Relaxed structures: Nb3B2

In Nb3B2, one Nb atom in 18 (12-fold site) was replaced by Fe or Cu. All runs used one cell of 30 atoms, in which the atoms and the lattice relaxed.

Nb3B2 (P4/mbm), relaxed in HSE03:
{"group": "P4/mbm", "cell": {"a": 6.181, "c": 3.285}, "sites": [["B", "4g", 0.1058, 0.3942, 0], ["Nb", "2a", 0, 0, 0], ["Nb", "4h", 0.1782, 0.6782, 0.5]]}

Fe substituting for Nb (12-fold site) in Nb3B2 (P4/mbm), 1 in 18, spin-polarized, relaxed in r2SCAN:
{"group": "P4/m", "cell": {"a": 6.173, "c": 9.849}, "sites": [["B", "4j", 0.1052, 0.3957, 0], ["B", "8l", 0.1064, 0.3954, 0.3317], ["Fe", "1a", 0, 0, 0], ["Nb", "1c", 0.5, 0.5, 0], ["Nb", "2g", 0, 0, 0.3332], ["Nb", "2h", 0.5, 0.5, 0.3325], ["Nb", "4k", 0.1784, 0.6787, 0.5], ["Nb", "8l", 0.177, 0.6814, 0.1647]]}

Fe substituting for Nb (12-fold site) in Nb3B2 (P4/mbm), 1 in 18, spin-polarized, relaxed in PBEsol:
{"group": "P4/m", "cell": {"a": 6.129, "c": 9.762}, "sites": [["B", "4j", 0.1055, 0.3932, 0], ["B", "8l", 0.1069, 0.3948, 0.3317], ["Fe", "1a", 0, 0, 0], ["Nb", "1c", 0.5, 0.5, 0], ["Nb", "2g", 0, 0, 0.3327], ["Nb", "2h", 0.5, 0.5, 0.3321], ["Nb", "4k", 0.1786, 0.6788, 0.5], ["Nb", "8l", 0.1769, 0.6819, 0.1646]]}

Fe substituting for Nb (12-fold site) in Nb3B2 (P4/mbm), 1 in 18, spin-polarized, relaxed in HSE03:
{"group": "P4/m", "cell": {"a": 6.153, "c": 9.827}, "sites": [["B", "4j", 0.1059, 0.3964, 0], ["B", "8l", 0.1068, 0.3949, 0.3318], ["Fe", "1a", 0, 0, 0], ["Nb", "1c", 0.5, 0.5, 0], ["Nb", "2g", 0, 0, 0.3335], ["Nb", "2h", 0.5, 0.5, 0.3328], ["Nb", "4k", 0.178, 0.6784, 0.5], ["Nb", "8l", 0.177, 0.6804, 0.165]]}

Fe substituting for Nb (12-fold site) in Nb3B2 (P4/mbm), 1 in 18, spin-polarized, relaxed in HSE06:
{"group": "P4/m", "cell": {"a": 6.15, "c": 9.825}, "sites": [["B", "4j", 0.106, 0.3963, 0], ["B", "8l", 0.1069, 0.3948, 0.3318], ["Fe", "1a", 0, 0, 0], ["Nb", "1c", 0.5, 0.5, 0], ["Nb", "2g", 0, 0, 0.3336], ["Nb", "2h", 0.5, 0.5, 0.3328], ["Nb", "4k", 0.1779, 0.6783, 0.5], ["Nb", "8l", 0.177, 0.6803, 0.1649]]}

Cu substituting for Nb (12-fold site) in Nb3B2 (P4/mbm), 1 in 18, relaxed in r2SCAN:
{"group": "P4/m", "cell": {"a": 6.175, "c": 9.853}, "sites": [["B", "4j", 0.106, 0.3996, 0], ["B", "8l", 0.1068, 0.3957, 0.3315], ["Cu", "1a", 0, 0, 0], ["Nb", "1c", 0.5, 0.5, 0], ["Nb", "2g", 0, 0, 0.3335], ["Nb", "2h", 0.5, 0.5, 0.3327], ["Nb", "4k", 0.1782, 0.6786, 0.5], ["Nb", "8l", 0.1772, 0.6801, 0.1651]]}

Cu substituting for Nb (12-fold site) in Nb3B2 (P4/mbm), 1 in 18, relaxed in PBEsol:
{"group": "P4/m", "cell": {"a": 6.136, "c": 9.777}, "sites": [["B", "4j", 0.1065, 0.3988, 0], ["B", "8l", 0.1071, 0.3951, 0.3315], ["Cu", "1a", 0, 0, 0], ["Nb", "1c", 0.5, 0.5, 0], ["Nb", "2g", 0, 0, 0.3332], ["Nb", "2h", 0.5, 0.5, 0.3328], ["Nb", "4k", 0.1782, 0.6789, 0.5], ["Nb", "8l", 0.1772, 0.68, 0.1652]]}

Cu substituting for Nb (12-fold site) in Nb3B2 (P4/mbm), 1 in 18, relaxed in HSE03:
{"group": "P4/m", "cell": {"a": 6.153, "c": 9.824}, "sites": [["B", "4j", 0.1065, 0.4001, 0], ["B", "8l", 0.1072, 0.3952, 0.3314], ["Cu", "1a", 0, 0, 0], ["Nb", "1c", 0.5, 0.5, 0], ["Nb", "2g", 0, 0, 0.334], ["Nb", "2h", 0.5, 0.5, 0.3326], ["Nb", "4k", 0.178, 0.6783, 0.5], ["Nb", "8l", 0.1771, 0.6798, 0.1651]]}

Cu substituting for Nb (12-fold site) in Nb3B2 (P4/mbm), 1 in 18, relaxed in HSE06:
{"group": "P4/m", "cell": {"a": 6.15, "c": 9.821}, "sites": [["B", "4j", 0.1066, 0.4, 0], ["B", "8l", 0.1073, 0.3951, 0.3314], ["Cu", "1a", 0, 0, 0], ["Nb", "1c", 0.5, 0.5, 0], ["Nb", "2g", 0, 0, 0.3341], ["Nb", "2h", 0.5, 0.5, 0.3325], ["Nb", "4k", 0.1779, 0.6782, 0.5], ["Nb", "8l", 0.177, 0.6797, 0.165]]}
